Relaxed structures: Ir2CoNi

In Ir2CoNi, every Ir atom was replaced by Zn, Rh, Pd or Pt. Each began in the structure of Ir2CoNi, and the atoms and the lattice relaxed within its symmetry.

Zn2CoNi (C2/m), spin-polarized, relaxed in PBEsol:
{"group": "C2/m", "cell": {"a": 8.168, "b": 2.533, "c": 4.548, "beta": 99.27}, "sites": [["Co", "2a", 0, 0, 0], ["Ni", "2d", 0, 0.5, 0.5], ["Zn", "4i", 0.2494, 0, 0.7495]]}

Rh2CoNi (C2/m), spin-polarized, relaxed in PBEsol:
{"group": "C2/m", "cell": {"a": 8.443, "b": 2.601, "c": 4.524, "beta": 100.16}, "sites": [["Co", "2a", 0, 0, 0], ["Ni", "2d", 0, 0.5, 0.5], ["Rh", "4i", 0.2485, 0.5, 0.2493]]}

Pd2CoNi (C2/m), spin-polarized, relaxed in PBEsol:
{"group": "C2/m", "cell": {"a": 8.538, "b": 2.642, "c": 4.589, "beta": 100.24}, "sites": [["Co", "2a", 0, 0, 0], ["Ni", "2d", 0, 0.5, 0.5], ["Pd", "4i", 0.2497, 0.5, 0.2493]]}

Pt2CoNi (C2/m), spin-polarized, relaxed in r2SCAN:
{"group": "C2/m", "cell": {"a": 8.641, "b": 2.703, "c": 4.684, "beta": 100.21}, "sites": [["Co", "2a", 0, 0, 0], ["Ni", "2d", 0, 0.5, 0.5], ["Pt", "4i", 0.2492, 0, 0.7475]]}

Pt2CoNi (C2/m), spin-polarized, relaxed in PBEsol:
{"group": "C2/m", "cell": {"a": 8.582, "b": 2.668, "c": 4.631, "beta": 100.27}, "sites": [["Co", "2a", 0, 0, 0], ["Ni", "2d", 0, 0.5, 0.5], ["Pt", "4i", 0.2494, 0.5, 0.2495]]}

Pt2CoNi (C2/m), spin-polarized, relaxed in HSE06:
{"group": "C2/m", "cell": {"a": 8.768, "b": 2.707, "c": 4.704, "beta": 100.05}, "sites": [["Co", "2a", 0, 0, 0], ["Ni", "2d", 0, 0.5, 0.5], ["Pt", "4i", 0.2497, 0, 0.7468]]}
